Crystal record: CdZn5Te3Se3 (Cm)

This crystal was modelled from CdZn5S3Se3 (Cm; itself made from ZnS by substitution) by replacing S by Te.

Method
Structure relaxed by LDA in the program VASP. Also run on that structure: GLLB-SC (GPAW). Relaxed separately: the machine-learned potential PET-OMAD-S.

Computing times, on virtual CPUs of a shared server
Method | k-points | One run
LDA (VASP) | 7×4×7 | not given
GLLB-SC (GPAW) | 7×4×7 | 6.9 min on 8 CPUs
PET-OMAD-S | n/a | under 1 s on 1 CPU
One run is the wall time to compute the 12-atom cell from scratch, at fixed geometry with those k-points, plus any analysis of its bands, orbitals and charges, which differs between methods.

Spin-orbit coupling is left out of the properties listed below, though the crystal holds Te.

Structure
The crystal is monoclinic (Cm). Its primitive cell in POSCAR format:
CdZn5Te3Se3
1.0
-4.1401 0 0
0 -7.1767 0.0085
2.0701 1.1963 10.2026
Te Zn Se Cd
3 5 3 1
Direct
0.8731 0.9566 0.7462
0.3753 0.458 0.7506
0.046 0.3467 0.0921
0.5028 0.5119 0.0056
0.3278 0.7733 0.6557
0.0007 0.9907 0.0013
0.1731 0.3903 0.3462
0.8285 0.2773 0.6571
0.2097 0.7235 0.4194
0.5374 0.8479 0.0749
0.7099 0.2494 0.4197
0.6656 0.8911 0.3312

Cd has 4 Se at 2.61 to 2.63 Å.

Stability
At 0 K, PET-OMAD-S finds no imaginary vibration in a supercell of 24 atoms.

Properties
Band gap (eV): LDA gives 0.60, GLLB-SC gives 1.47
Formation energy (eV/atom): LDA gives −0.490, PET-OMAD-S gives −0.506
Volume per atom (Å³): LDA gives 25.27, PET-OMAD-S gives 26.08
Bulk modulus (GPa): PET-OMAD-S gives 53
Harmonic-mean electron mass (m_e): LDA gives 0.080, GLLB-SC gives 0.121
Harmonic-mean hole mass (m_e): LDA gives 0.21, GLLB-SC gives 0.28

In LDA the gap is direct; the valence edge is mainly Te p; the conduction edge is mainly Zn s and Se s.